Crystal record: CuCd2GaS4 (Pmn21)

This crystal was modelled from AgCd2GaSe4 (Pmn21) by replacing Ag by Cu, then replacing Se by S.

Method
VASP relaxed the cell in r2SCAN, with PBE PAW potentials (S, Cu, Ga_d, Cd), a 500 eV cutoff, Gaussian smearing of 0.02 eV. That geometry also served for G0W0@r2SCAN (VASP).

Computing times, on virtual CPUs of a shared Intel Xeon server
Method | k-points | One run
r2SCAN (VASP) | 3×4×4 | 4.3 min on 8 CPUs
mBJ (VASP) | 3×4×4 | 28 min on 4 CPUs
M11 (VASP) | 2×2×2 | 6.9 min on 16 CPUs
HSE06 (VASP) | 2×2×2 | 3.3 min on 16 CPUs
G0W0@r2SCAN (VASP) | 2×2×2 | 21 min on 16 CPUs
evGW@r2SCAN (VASP) | 1×2×2 | 32 min on 16 CPUs
One run is the wall time to compute the 16-atom cell from scratch, at fixed geometry with those k-points, plus any analysis of its bands, orbitals and charges, which differs between methods.

The G0W0@r2SCAN gap is rough, as its basis and k-mesh aren't fully converged. The formation energy's elemental references include the S8 molecule. Optical values are for the mean permittivity over polarisations, from direct transitions, broadened by 0.1 eV or more, and lack excitons, local fields and phonons. They have a k-mesh of their own (4×6×6), which can leave them a few per cent off. For G0W0@r2SCAN they come from the transitions of r2SCAN, all moved by the difference between the direct gaps, which can jump by a few tenths of an eV where that gap changes its k-point or its bands. The onset of absorption is not the band gap. In tests on known crystals, it was typically 23% too low in PBEsol and 8% too low in r2SCAN.

Structure
The crystal is orthorhombic (Pmn21). Its primitive cell in POSCAR format:
CuCd2GaS4
1.0
7.8288 0 0
0 6.8795 0
0 0 6.4909
Ga S Cu Cd
2 8 2 4
Direct
0 0.1679 0.5001
0.5 0.8321 0.0001
0 0.8655 0.3538
0.5 0.1345 0.8538
0 0.1456 0.8517
0.5 0.8544 0.3517
0.249 0.3186 0.3976
0.251 0.6814 0.8976
0.751 0.3186 0.3976
0.749 0.6814 0.8976
0 0.8407 0.9987
0.5 0.1593 0.4987
0.2476 0.676 0.5049
0.2524 0.324 0.0049
0.7524 0.676 0.5049
0.7476 0.324 0.0049

Properties
Property | r2SCAN | G0W0@r2SCAN
Band gap (eV) | 1.08 | 1.52
Formation energy (eV/atom) | −0.740 | n/a
Volume per atom (Å³) | 21.85 | n/a
Onset of strong absorption (10 per μm), in eV | 2.67 | 3.04

In r2SCAN the gap is direct; the valence edge is mainly Cu d and S p; the conduction edge is mainly S s and Cd s. evGW@r2SCAN tends to overestimate gaps. The self-consistent evGW@r2SCAN in the program VASP gives a band gap of 1.65 eV. M11 typically makes a semiconductor's gap 4.2 eV too wide. The hybrid M11 in the program VASP disagrees on the band gap, giving 6.88 eV. LDA in the program Quantum ESPRESSO disagrees on the band gap, giving 0.54 eV.

Stability
At 0 K, the machine-learned potential PET-OMat-S finds no imaginary vibration in a supercell of 64 atoms.